Relaxed structures: YSc2AlN4

Biaxial strain was applied to YSc2AlN4 in the (100) plane. Positive strain is tensile. Indices refer to the conventional cell of the ordered crystal (Cm). The atoms and the rest of the lattice relaxed, so that the only stress is the imposed one.

YSc2AlN4 (Cm), -1.5% biaxial strain in the (100) plane, relaxed in r2SCAN (VASP):
{"group": "Cm", "cell": {"a": 10.583, "b": 3.116, "c": 5.566, "beta": 98.49}, "sites": [["Al", "2a", 0.0096, 0, 0.0267], ["N", "2a", 0.1085, 0.5, 0.8917], ["N", "2a", 0.1219, 0, 0.3574], ["N", "2a", 0.374, 0.5, 0.5999], ["N", "2a", 0.3863, 0, 0.1222], ["Sc", "2a", 0.253, 0.5, 0.2511], ["Sc", "2a", 0.4976, 0, 0.4957], ["Y", "2a", 0.249, 0, 0.7554]]}

YSc2AlN4 (Cm), -1.5% biaxial strain in the (100) plane, relaxed in PBEsol (VASP):
{"group": "Cm", "cell": {"a": 10.522, "b": 3.105, "c": 5.511, "beta": 98.71}, "sites": [["Al", "2a", 0.0074, 0, 0.0202], ["N", "2a", 0.1091, 0.5, 0.8903], ["N", "2a", 0.1224, 0, 0.3585], ["N", "2a", 0.3758, 0.5, 0.6043], ["N", "2a", 0.3853, 0, 0.1238], ["Sc", "2a", 0.2531, 0.5, 0.2523], ["Sc", "2a", 0.4984, 0, 0.4949], ["Y", "2a", 0.2485, 0, 0.7556]]}

YSc2AlN4 (Cm), -0.75% biaxial strain in the (100) plane, relaxed in r2SCAN (VASP):
{"group": "Cm", "cell": {"a": 10.55, "b": 3.14, "c": 5.609, "beta": 98.45}, "sites": [["Al", "2a", 0.0105, 0, 0.0296], ["N", "2a", 0.1089, 0.5, 0.8923], ["N", "2a", 0.1216, 0, 0.3571], ["N", "2a", 0.3733, 0.5, 0.5975], ["N", "2a", 0.3862, 0, 0.1223], ["Sc", "2a", 0.2528, 0.5, 0.2507], ["Sc", "2a", 0.4972, 0, 0.4951], ["Y", "2a", 0.2493, 0, 0.7554]]}

YSc2AlN4 (Cm), -0.75% biaxial strain in the (100) plane, relaxed in PBEsol (VASP):
{"group": "Cm", "cell": {"a": 10.487, "b": 3.129, "c": 5.553, "beta": 98.68}, "sites": [["Al", "2a", 0.0083, 0, 0.0231], ["N", "2a", 0.1094, 0.5, 0.8908], ["N", "2a", 0.1222, 0, 0.3584], ["N", "2a", 0.3751, 0.5, 0.602], ["N", "2a", 0.3852, 0, 0.1238], ["Sc", "2a", 0.2529, 0.5, 0.2518], ["Sc", "2a", 0.498, 0, 0.4945], ["Y", "2a", 0.2489, 0, 0.7555]]}

YSc2AlN4 (Cm), +0.75% biaxial strain in the (100) plane, relaxed in r2SCAN (VASP):
{"group": "Cm", "cell": {"a": 10.486, "b": 3.187, "c": 5.693, "beta": 98.37}, "sites": [["Al", "2a", 0.012, 0, 0.0342], ["N", "2a", 0.1098, 0.5, 0.8938], ["N", "2a", 0.1211, 0, 0.3568], ["N", "2a", 0.3721, 0.5, 0.5937], ["N", "2a", 0.386, 0, 0.1226], ["Sc", "2a", 0.2525, 0.5, 0.2501], ["Sc", "2a", 0.4965, 0, 0.4933], ["Y", "2a", 0.2499, 0, 0.7556]]}

YSc2AlN4 (Cm), +0.75% biaxial strain in the (100) plane, relaxed in PBEsol (VASP):
{"group": "Cm", "cell": {"a": 10.418, "b": 3.176, "c": 5.637, "beta": 98.63}, "sites": [["Al", "2a", 0.0101, 0, 0.0284], ["N", "2a", 0.1102, 0.5, 0.8921], ["N", "2a", 0.1217, 0, 0.3582], ["N", "2a", 0.3737, 0.5, 0.5976], ["N", "2a", 0.385, 0, 0.124], ["Sc", "2a", 0.2526, 0.5, 0.251], ["Sc", "2a", 0.4973, 0, 0.4931], ["Y", "2a", 0.2495, 0, 0.7555]]}

YSc2AlN4 (Cm), +1.5% biaxial strain in the (100) plane, relaxed in r2SCAN (VASP):
{"group": "Cm", "cell": {"a": 10.455, "b": 3.211, "c": 5.736, "beta": 98.33}, "sites": [["Al", "2a", 0.0128, 0, 0.0367], ["N", "2a", 0.1104, 0.5, 0.8946], ["N", "2a", 0.1209, 0, 0.3564], ["N", "2a", 0.3715, 0.5, 0.5917], ["N", "2a", 0.3859, 0, 0.1228], ["Sc", "2a", 0.2524, 0.5, 0.2499], ["Sc", "2a", 0.4961, 0, 0.4921], ["Y", "2a", 0.2501, 0, 0.7558]]}

YSc2AlN4 (Cm), +1.5% biaxial strain in the (100) plane, relaxed in PBEsol (VASP):
{"group": "Cm", "cell": {"a": 10.383, "b": 3.2, "c": 5.679, "beta": 98.6}, "sites": [["Al", "2a", 0.0109, 0, 0.0309], ["N", "2a", 0.1107, 0.5, 0.8929], ["N", "2a", 0.1215, 0, 0.358], ["N", "2a", 0.373, 0.5, 0.5956], ["N", "2a", 0.3849, 0, 0.1242], ["Sc", "2a", 0.2524, 0.5, 0.2507], ["Sc", "2a", 0.4969, 0, 0.4921], ["Y", "2a", 0.2498, 0, 0.7556]]}

YSc2AlN4 (Cm), +1.5% biaxial strain in the (100) plane, other dimensions held, relaxed in r2SCAN (VASP):
{"group": "Cm", "cell": {"a": 10.522, "b": 3.211, "c": 5.736, "beta": 98.55}, "sites": [["Al", "2a", 0.013, 0, 0.0363], ["N", "2a", 0.1105, 0.5, 0.8946], ["N", "2a", 0.1209, 0, 0.3567], ["N", "2a", 0.3715, 0.5, 0.592], ["N", "2a", 0.3859, 0, 0.1228], ["Sc", "2a", 0.2522, 0.5, 0.25], ["Sc", "2a", 0.4958, 0, 0.4922], ["Y", "2a", 0.2502, 0, 0.7555]]}

YSc2AlN4 (Cm), +1.5% biaxial strain in the (100) plane, other dimensions held, relaxed in PBEsol (VASP):
{"group": "Cm", "cell": {"a": 10.456, "b": 3.2, "c": 5.679, "beta": 98.77}, "sites": [["Al", "2a", 0.011, 0, 0.0305], ["N", "2a", 0.1108, 0.5, 0.8928], ["N", "2a", 0.1215, 0, 0.3582], ["N", "2a", 0.3731, 0.5, 0.5958], ["N", "2a", 0.3849, 0, 0.1242], ["Sc", "2a", 0.2522, 0.5, 0.2509], ["Sc", "2a", 0.4966, 0, 0.4921], ["Y", "2a", 0.2498, 0, 0.7554]]}
